Orthorhombic Ti4MoGeSi2 from first principles

The starting structure is that of TiSi (Cmmm), with 1/4 of the Si replaced by Ge and 1/4 of the Si replaced by Mo in one ordered arrangement.

Our DFT code relaxed the cell in r2SCAN, with our DFT code's soft PAW datasets, plane waves to 500 eV, Gaussian smearing of 0.1 eV. A copy was also relaxed with the hybrid HSE06 (our DFT code), PBEsol (our DFT code) and the hybrid HISS (our DFT code).

Computing times, on virtual CPUs of a shared Intel Xeon server
Method | k-points | One run
r2SCAN (our DFT code) | 11×11×11 | 2.5 min on 2 CPUs
r2SCAN (VASP) | 11×11×11 | not given
PBEsol (our DFT code) | 11×11×11 | 3 min on 1 CPU
OFR2 (VASP) | 11×11×11 | not given
r2SCAN+SOC (our DFT code) | 11×11×11 | 3.6 min on 4 CPUs
HSE06 (our DFT code) | 9×9×9 | 64 s on 12 CPUs
HISS (our DFT code) | 9×9×9 | 67 s on 12 CPUs
One run is the wall time to compute the 8-atom cell from scratch, at fixed geometry with those k-points, plus any analysis of its bands, orbitals and charges, which differs between methods.

HSE06 tends to make a metal's bands too wide and its moments too large, so a GGA is often nearer to measurement. HISS tends to make a metal's bands too wide and its moments too large, so a GGA is often nearer to measurement. HISS is a doubly range-separated hybrid on PBE, with exact exchange only at middle range. The density of states is a broadened average over interpolated bands, and can be 20% or more from the value at the Fermi level itself. The k-mesh alone can make changes of about 3% in the density of states, so its trend here is hardly resolved.

The crystal is orthorhombic (Imm2). Its primitive cell in fractional coordinates:
a, b, c = 3.68, 4.261, 8.184 Å; α, β, γ = 105.09°, 102.99°, 90°
Si 0.1242 0.1242 0.2484
Si 0.3748 0.3748 0.7496
Ti 0.499 0.999 0.9981
Ti 0.999 0.499 0.9979
Ti 0.2524 0.7524 0.5047
Ti 0.7498 0.2498 0.4996
Ge 0.6252 0.6252 0.2505
Mo 0.8756 0.8756 0.7513

Formation energy (eV/atom): r2SCAN gives −0.446, HSE06 gives −0.460, PBEsol gives −0.500
Volume per atom (Å³): r2SCAN gives 15.06, HSE06 gives 14.95, PBEsol gives 14.74, HISS gives 14.81
Density of states at E_F (states/eV per atom): r2SCAN gives 0.58, HSE06 gives 0.45, PBEsol gives 0.63, HISS gives 0.44
Highest phonon at Γ (cm⁻¹): PBEsol gives 356

It has no band gap in r2SCAN, and the states at the Fermi level are mainly Ti d. It has none in HSE06 or HISS either. The machine-learned potential SevenNet-0 has no result, as it relaxes the parent to another structure.

At 0 K, PBEsol finds it unstable against strain.